Relaxed structures: WMoSe2Te2

A uniaxial stress strained WMoSe2Te2 along [010]. Positive strain is tensile. Indices refer to the conventional cell of the ordered crystal (Cm). The atoms and the rest of the lattice relaxed, so that the only stress is the imposed one.

WMoSe2Te2 (Cm), -2.4% uniaxial strain along [010], relaxed in rev-vdW-DF2 (VASP):
{"group": "Cm", "cell": {"a": 28.219, "b": 3.335, "c": 5.926, "beta": 102.06}, "sites": [["Mo", "2a", 0.1254, 0, 0.775], ["Mo", "2a", 0.375, 0.5, 0.234], ["Se", "2a", 0.0659, 0, 0.385], ["Se", "2a", 0.1843, 0.5, 0.003], ["Se", "2a", 0.3143, 0.5, 0.4979], ["Se", "2a", 0.4356, 0.5, 0.6186], ["Te", "2a", 0.056, 0.5, 0.8707], ["Te", "2a", 0.1938, 0, 0.5099], ["Te", "2a", 0.3075, 0, 0.9908], ["Te", "2a", 0.4425, 0, 0.125], ["W", "2a", 0.1247, 0.5, 0.272], ["W", "2a", 0.375, 0, 0.7182]]}

WMoSe2Te2 (Cm), -1.2% uniaxial strain along [010], relaxed in rev-vdW-DF2 (VASP):
{"group": "Cm", "cell": {"a": 28.139, "b": 3.376, "c": 5.914, "beta": 102.07}, "sites": [["Mo", "2a", 0.125, 0, 0.7657], ["Mo", "2a", 0.3747, 0.5, 0.2253], ["Se", "2a", 0.0644, 0, 0.3802], ["Se", "2a", 0.1856, 0, 0.5008], ["Se", "2a", 0.3158, 0, 0.9982], ["Se", "2a", 0.4341, 0.5, 0.6162], ["Te", "2a", 0.0576, 0.5, 0.874], ["Te", "2a", 0.1924, 0.5, 0.008], ["Te", "2a", 0.3062, 0.5, 0.4913], ["Te", "2a", 0.4439, 0, 0.1303], ["W", "2a", 0.125, 0.5, 0.2819], ["W", "2a", 0.3753, 0, 0.728]]}

WMoSe2Te2 (Cm), +1.2% uniaxial strain along [010], relaxed in rev-vdW-DF2 (VASP):
{"group": "Cm", "cell": {"a": 27.993, "b": 3.458, "c": 5.886, "beta": 102.06}, "sites": [["Mo", "2a", 0.1253, 0, 0.7736], ["Mo", "2a", 0.375, 0.5, 0.2354], ["Se", "2a", 0.0661, 0, 0.3809], ["Se", "2a", 0.184, 0.5, 0.9985], ["Se", "2a", 0.3145, 0.5, 0.5026], ["Se", "2a", 0.4355, 0.5, 0.6228], ["Te", "2a", 0.0562, 0.5, 0.8668], ["Te", "2a", 0.1937, 0, 0.5055], ["Te", "2a", 0.3078, 0, 0.995], ["Te", "2a", 0.4422, 0, 0.1286], ["W", "2a", 0.1247, 0.5, 0.2713], ["W", "2a", 0.375, 0, 0.7188]]}

WMoSe2Te2 (Cm), +2.4% uniaxial strain along [010], relaxed in rev-vdW-DF2 (VASP):
{"group": "Cm", "cell": {"a": 27.92, "b": 3.499, "c": 5.87, "beta": 102.05}, "sites": [["Mo", "2a", 0.1252, 0, 0.7726], ["Mo", "2a", 0.375, 0.5, 0.2364], ["Se", "2a", 0.0662, 0, 0.3789], ["Se", "2a", 0.1839, 0.5, 0.9963], ["Se", "2a", 0.3146, 0.5, 0.5049], ["Se", "2a", 0.4354, 0.5, 0.6249], ["Te", "2a", 0.0562, 0.5, 0.8649], ["Te", "2a", 0.1937, 0, 0.5033], ["Te", "2a", 0.3078, 0, 0.9971], ["Te", "2a", 0.4422, 0, 0.1306], ["W", "2a", 0.1248, 0.5, 0.2705], ["W", "2a", 0.375, 0, 0.7197]]}

WMoSe2Te2 (Cm), +2.4% uniaxial strain along [010], other dimensions held, relaxed in rev-vdW-DF2 (VASP):
{"group": "Cm", "cell": {"a": 28.067, "b": 3.499, "c": 5.9, "beta": 102.06}, "sites": [["Mo", "2a", 0.1252, 0, 0.7739], ["Mo", "2a", 0.375, 0.5, 0.2356], ["Se", "2a", 0.0666, 0, 0.3808], ["Se", "2a", 0.1835, 0.5, 0.9977], ["Se", "2a", 0.3149, 0.5, 0.5036], ["Se", "2a", 0.4351, 0.5, 0.623], ["Te", "2a", 0.0566, 0.5, 0.8671], ["Te", "2a", 0.1933, 0, 0.5045], ["Te", "2a", 0.3083, 0, 0.9958], ["Te", "2a", 0.4417, 0, 0.1283], ["W", "2a", 0.1248, 0.5, 0.2717], ["W", "2a", 0.375, 0, 0.7181]]}
